Relaxed structures: Si

One point defect at a time was put into pure Si: Si vacancy; O interstitial. The perfect cell has 32 atoms. Its lattice was held, and the atoms relaxed.

A neutral Si vacancy in Si (Ia-3), 32-atom cell, relaxed in r2SCAN (VASP):
{"group": "R3", "cell": {"a": 9.396, "c": 23.016}, "sites": [["Si", "3a", 0, 0, 0.076], ["Si", "3a", 0, 0, 0.1763], ["Si", "3a", 0, 0, 0.3257], ["Si", "3a", 0, 0, 0.4275], ["Si", "3a", 0, 0, 0.577], ["Si", "3a", 0, 0, 0.6773], ["Si", "3a", 0, 0, 0.8767], ["Si", "9b", 0.0266, 0.7736, 0.9368], ["Si", "9b", 0.0332, 0.7687, 0.1917], ["Si", "9b", 0.0355, 0.7663, 0.6899], ["Si", "9b", 0.0405, 0.7663, 0.4432], ["Si", "9b", 0.0995, 0.3975, 0.7301], ["Si", "9b", 0.0996, 0.3925, 0.9768], ["Si", "9b", 0.1021, 0.4022, 0.2283], ["Si", "9b", 0.1069, 0.4138, 0.4832]]}

A neutral O interstitial in Si (Ia-3), 32-atom cell, relaxed in r2SCAN (VASP):
{"group": "C2", "cell": {"a": 13.288, "b": 13.288, "c": 9.396, "beta": 135.0}, "sites": [["O", "2a", 0, 0.4146, 0], ["Si", "4c", 0.0194, 0.9465, 0.3929], ["Si", "4c", 0.0203, 0.692, 0.8952], ["Si", "4c", 0.0244, 0.4463, 0.3998], ["Si", "4c", 0.0295, 0.2035, 0.9066], ["Si", "4c", 0.1228, 0.0498, 0.9044], ["Si", "4c", 0.1235, 0.1981, 0.5969], ["Si", "4c", 0.1236, 0.298, 0.3968], ["Si", "4c", 0.1239, 0.6924, 0.6016], ["Si", "4c", 0.1243, 0.9448, 0.1026], ["Si", "4c", 0.1256, 0.796, 0.4026], ["Si", "4c", 0.1286, 0.5528, 0.8865], ["Si", "4c", 0.1598, 0.4511, 0.1137], ["Si", "4c", 0.2186, 0.0491, 0.5935], ["Si", "4c", 0.2201, 0.7937, 0.1005], ["Si", "4c", 0.2269, 0.5456, 0.5999], ["Si", "4c", 0.2414, 0.2949, 0.1094]]}
